Tetragonal TiCrIr6 from first principles

The starting structure is a calculated one from the Alexandria database (agm005810355).

We optimised the atoms and lattice with plane-wave PBEsol in VASP, keeping the symmetry. We then ran the hybrid HSE06 (our DFT code) on the result. For comparison we relaxed it with the machine-learned potential SevenNet-l3i5.

Computing times, on virtual CPUs of a shared AMD EPYC server
Method | k-points | One run
PBEsol (VASP) | 7×7×9 | not given
mTASK (VASP) | 7×7×9 | not given
r2SCAN (our DFT code) | 7×7×9 | 2.1 min on 2 CPUs
HSE06 (our DFT code) | 6×6×7 | 51 s on 8 CPUs
SevenNet-l3i5 | n/a | under 1 s on 1 CPU
PBEsol+DMFT (w2dynamics) | 12×8×8 | not given
One run is the wall time to compute the 8-atom cell from scratch, at fixed geometry with those k-points, plus any analysis of its bands, orbitals and charges, which differs between methods. DMFT's k-points and times are for primitive cells, which can have fewer atoms, and one run covers its bands and all the iterations of its loop.

The anisotropy is the energy with the spins across an axis, as a mean over such directions, less that with them along it. Here that axis is the crystal's main axis of symmetry. It is the spin-orbit part alone, with no dipolar or shape energy, for a perfectly ordered crystal at 0 K, from the magnetic force theorem on a finer k-mesh than the one listed (in the first method, 12×12×17). In tests on 17 metals, PBEsol gave the measured sign for 16, but came within a factor of two for only 10. HSE06 tends to make a metal's bands too wide and its moments too large, so a GGA is often nearer to measurement. The spins were started parallel, and another order may lie lower.

data_TiCrIr6
_symmetry_space_group_name_H-M 'P4/mmm'
_symmetry_Int_Tables_number 123
_cell_length_a 5.386
_cell_length_b 5.386
_cell_length_c 3.8
_cell_angle_alpha 90
_cell_angle_beta 90
_cell_angle_gamma 90
loop_
_atom_site_label
_atom_site_fract_x
_atom_site_fract_y
_atom_site_fract_z
Ti1 0 0 0
Cr1 0.5 0.5 0
Ir1 0 0.5 0
Ir2 0.2554 0.2554 0.5

At 0 K, PBEsol in our DFT code finds no imaginary vibration at the zone centre.

Method | Formation energy (eV/atom) | Spin moment per atom (μB) | Volume per atom (Å³) | Magnetocrystalline anisotropy (positive for an easy axis), in meV/atom
PBEsol | −0.461 | 0.07 | 13.78 | −0.094
HSE06 | n/a | 0.19 | n/a | n/a
SevenNet-l3i5 | −0.471 | n/a | 14.25 | n/a

It has no band gap in PBEsol, and the states at the Fermi level are mainly Ir d and Cr d. It has none in HSE06 either. LDA in our DFT code disagrees on the magnetocrystalline anisotropy (positive for an easy axis), giving −0.017 meV/atom. Dynamical mean-field theory (PBEsol+DMFT in w2dynamics; U = 4.5 eV and J = 0.7 eV on Cr d; U = 3.7 eV and J = 0.57 eV on Ti d) describes the paramagnet at 600 K. Such results depend on U and J. The paramagnet is a Fermi liquid. It has a mass enhancement of 1.2 and no large unscreened d moment.